Relaxed structures: SnO2

In SnO2, one Sn atom in 8 was replaced by Ga or Ge. All runs used one cell of 24 atoms, in which the atoms and the lattice relaxed.

Ga substituting for Sn in SnO2 (P42/mnm), 1 in 8, relaxed in PBEsol (VASP):
{"group": "Immm", "cell": {"a": 6.719, "b": 6.739, "c": 12.748}, "sites": [["Ga", "2d", 0, 0.5, 0], ["O", "4g", 0, 0.2004, 0], ["O", "4h", 0, 0.1956, 0.5], ["O", "8l", 0, 0.1937, 0.2496], ["O", "8m", 0.1921, 0.5, 0.1199], ["O", "8m", 0.1931, 0.5, 0.3736], ["Sn", "2b", 0, 0.5, 0.5], ["Sn", "4i", 0, 0, 0.1231], ["Sn", "4i", 0, 0, 0.3755], ["Sn", "4j", 0, 0.5, 0.2455]]}

Ge substituting for Sn in SnO2 (P42/mnm), 1 in 8, relaxed in PBEsol (VASP):
{"group": "Immm", "cell": {"a": 6.692, "b": 6.702, "c": 12.697}, "sites": [["Ge", "2d", 0, 0.5, 0], ["O", "4e", 0.1961, 0, 0], ["O", "4f", 0.2048, 0, 0.5], ["O", "8l", 0, 0.306, 0.3732], ["O", "8l", 0, 0.3131, 0.1151], ["O", "8m", 0.1932, 0, 0.2492], ["Sn", "2b", 0, 0.5, 0.5], ["Sn", "4i", 0, 0, 0.1233], ["Sn", "4i", 0, 0, 0.3765], ["Sn", "4j", 0, 0.5, 0.2456]]}
